Tetragonal YTiRu2 from first principles

The starting structure is a calculated one from the Alexandria database (agm001115113).

r2SCAN: meta-GGA DFT (our DFT code), gave the structure
HSE06: hybrid DFT (our DFT code), relaxed for itself

Computing times, on virtual CPUs of a shared AMD EPYC server
Method | k-points | One run
r2SCAN (our DFT code) | 12×12×6 | 31 s on 1 CPU
r2SCAN+D3(BJ) (our DFT code) | 12×12×6 | 21 s on 1 CPU
SCAN+rVV10 (VASP) | 12×12×6 | not given
HSE12s (our DFT code) | 10×10×5 | 32 s on 4 CPUs
HSE06 (our DFT code) | 10×10×5 | 23 s on 4 CPUs
PBEsol+DMFT (w2dynamics) | 16×16×8 | not given
One run is the wall time to compute the 4-atom cell from scratch, at fixed geometry with those k-points, plus any analysis of its bands, orbitals and charges, which differs between methods. DMFT's k-points and times are for primitive cells, which can have fewer atoms, and one run covers its bands and all the iterations of its loop.

The plasma energy is the unscreened one, from the bands' slopes on the Fermi surface, which was sampled on a fine grid of its own, and not on the k-mesh. It is not the plasmon's energy, which is shifted by transitions between bands. Among metals that have been measured, Drude fits to optical data mostly come within 10% of such values for simple and noble metals. They are up to about 40% lower for transition metals and their compounds, and lower still for strongly correlated ones. The mean over directions is a root mean square. The resistivity is only the part that phonons cause in a perfect, ordered crystal, by the Boltzmann equation with harmonic phonons and no thermal expansion. In tests, half of 74 compounds measured 1.1 to 2 times r2SCAN's value, or 1.2 to 2.1 times PBEsol's, in part from their defects. A quarter measured more, carbides often several times as much, and a few about a third less than was computed. The mean over directions is the inverse of the mean conductivity, and is near a polycrystal's value. HSE06 tends to make a metal's bands too wide and its moments too large, so a GGA is often nearer to measurement.

The crystal is tetragonal (P4/mmm). Its primitive cell in extended XYZ format, in Å:
4
Lattice="3.189 0 0 0 3.189 0 0 0 6.625" pbc="T T T"
Ti 0 0 3.313
Y 0 0 0
Ru 1.594 1.594 1.865
Ru 1.594 1.594 4.76

Method | Formation energy (eV/atom) | Volume per atom (Å³) | Resistivity from phonons at 300 K (mean over directions), in μΩ cm | Drude plasma energy (mean over directions), in eV
r2SCAN | −0.523 | 16.84 | 5.6 | 5.71
HSE06 | −0.652 | 16.65 | n/a | n/a

It has no band gap in r2SCAN. It has none in HSE12s or HSE06 either. Dynamical mean-field theory (PBEsol+DMFT in w2dynamics; U = 4.7 eV and J = 0.62 eV on Ru d; U = 3.7 eV and J = 0.57 eV on Ti d) describes the paramagnet at 600 K. Such results depend on U and J. The paramagnet is a Fermi liquid. It has a mass enhancement of 1.1 and no large unscreened d moment.

At 0 K, r2SCAN finds no imaginary vibration in a supercell of 128 atoms.